Relaxed structures: SnS2

In SnS2, one S atom in 16 (site 2 of 2) was replaced by O, P or Cl. All runs used one cell of 24 atoms, in which the atoms and the lattice relaxed.

O substituting for S (site 2 of 2) in SnS2 (P63mc), 1 in 16, relaxed in PBE+D3(BJ) (VASP):
{"group": "P3m1", "cell": {"a": 7.275, "c": 11.644}, "sites": [["O", "1a", 0, 0, 0.0491], ["S", "1a", 0, 0, 0.4958], ["S", "1b", "1/3", "2/3", 0.7511], ["S", "1c", "2/3", "1/3", 0.2444], ["S", "3d", 0.0016, 0.5008, 0.9931], ["S", "3d", 0.1682, 0.3364, 0.2497], ["S", "3d", 0.3307, 0.1654, 0.7525], ["S", "3d", 0.5009, 0.0019, 0.4968], ["Sn", "1b", "1/3", "2/3", 0.1215], ["Sn", "1c", "2/3", "1/3", 0.6265], ["Sn", "3d", 0.1667, 0.3333, 0.6237], ["Sn", "3d", 0.3235, 0.1617, 0.1214]]}

P substituting for S (site 2 of 2) in SnS2 (P63mc), 1 in 16, spin-polarized, relaxed in PBE+D3(BJ) (VASP):
{"group": "P3m1", "cell": {"a": 7.395, "c": 11.17}, "sites": [["P", "1a", 0, 0, 0.9854], ["S", "1a", 0, 0, 0.4982], ["S", "1b", "1/3", "2/3", 0.7588], ["S", "1c", "2/3", "1/3", 0.2469], ["S", "3d", 0.0052, 0.5026, 0.9894], ["S", "3d", 0.1667, 0.3334, 0.2534], ["S", "3d", 0.3283, 0.1642, 0.7631], ["S", "3d", 0.5013, 0.0026, 0.4989], ["Sn", "1b", "1/3", "2/3", 0.1252], ["Sn", "1c", "2/3", "1/3", 0.633], ["Sn", "3d", 0.1667, 0.3335, 0.6292], ["Sn", "3d", 0.333, 0.1665, 0.1167]]}

Cl substituting for S (site 2 of 2) in SnS2 (P63mc), 1 in 16, relaxed in PBE+D3(BJ) (VASP):
{"group": "P3m1", "cell": {"a": 7.371, "c": 11.63}, "sites": [["Cl", "1a", 0, 0, 0.9897], ["S", "1a", 0, 0, 0.4982], ["S", "1b", "1/3", "2/3", 0.7523], ["S", "1c", "2/3", "1/3", 0.262], ["S", "3d", 0.0011, 0.5005, 0.4979], ["S", "3d", 0.1656, 0.3312, 0.2495], ["S", "3d", 0.3343, 0.1672, 0.7512], ["S", "3d", 0.5019, 0.0038, 0.9966], ["Sn", "1b", "1/3", "2/3", 0.1203], ["Sn", "1c", "2/3", "1/3", 0.624], ["Sn", "3d", 0.1666, 0.3331, 0.6252], ["Sn", "3d", 0.3463, 0.1732, 0.1307]]}
